Trigonal Y3FeIr5 from first principles

The starting structure is that of Y3MnAu5 (R-3), with Mn replaced by Fe, and Au replaced by Ir.

VASP relaxed the atoms and the lattice in PBE, with PBE PAW potentials (Fe_pv, Y_sv, Ir), a 520 eV cutoff, Gaussian smearing of 0.1 eV and 4×4×4 k-points along the computed cell's own vectors. The spins are collinear and spin–orbit coupling is left out, so no moment has an orbital part. An atom's moment is the part within a sphere round it, so the atoms' moments needn't add up to the cell's. In a test, such moments on V to Ni lay typically 0.2 to 0.4 μB from measured ordered moments. In a test, a search of spin orders like the one below ended with antiparallel spins for three in four known antiferromagnets, and with parallel ones for seven in eight ferromagnets.

Computing times, on virtual CPUs of a shared Intel Xeon server
Method | k-points | Work | Runs | Total CPU time
PBE (VASP) | 4×4×4 | 1 cell of 18 atoms, relaxed | 6 | 4.4 h
A total includes any relaxation, mostly from another method's geometry, and further runs for band edges, spin states, other properties or references, whose cells and meshes can differ.

The PBE formation energy is against the pure elements, each relaxed by the same method, and has no fitted corrections. In a test on known compounds, such values lay typically 0.05 eV per atom from measured enthalpies, and over 0.18 in one case of ten. It doesn't show whether the crystal is stable against other compounds.

Net spin moment of the 18-atom cell: PBE gives 0.00 μB
Formation energy: PBE gives −0.440 eV/atom
Volume: PBE gives 18.29 Å³ per atom

In PBE the state given has antiparallel spins that cancel, and no gap or one of under 0.1 eV. Its spins started with sizes of 3 μB on Fe. The crystal was first relaxed from a start with parallel spins, and one other pattern of signs was then tried at that geometry. That lay 22 meV per atom of Fe below the first state, so it was relaxed in its turn and is the one given. The first had parallel spins, with a net moment of 6.55 μB for this cell. An order that wasn't tried may lie lower. The relaxation kept the symmetry of the atoms and their starting spins. Any distortions of under 0.02 Å were then averaged out.

The crystal is trigonal (R-3). Its 18-atom cell in POSCAR format:
Y3FeIr5
1.0
3.888 2.2448 6.2877
-3.888 2.2448 6.2877
0 -4.4895 6.2877
Fe Y Ir
2 6 10
Direct
0.6323 0.6323 0.6323
0.3677 0.3677 0.3677
0.8568 0.1677 0.634
0.634 0.8568 0.1677
0.1677 0.634 0.8568
0.1432 0.8323 0.366
0.366 0.1432 0.8323
0.8323 0.366 0.1432
0 0 0
0.5 0.5 0.5
0.767 0.767 0.767
0.233 0.233 0.233
0.9858 0.6003 0.2996
0.2996 0.9858 0.6003
0.6003 0.2996 0.9858
0.0142 0.3997 0.7004
0.7004 0.0142 0.3997
0.3997 0.7004 0.0142

Spin moments in μB, in the same order of atoms:
PBE: 2.85 −2.85 −0.02 −0.02 −0.02 0.02 0.02 0.02 0.00 0.00 0.04 −0.04 0.01 0.01 0.01 −0.01 −0.01 −0.01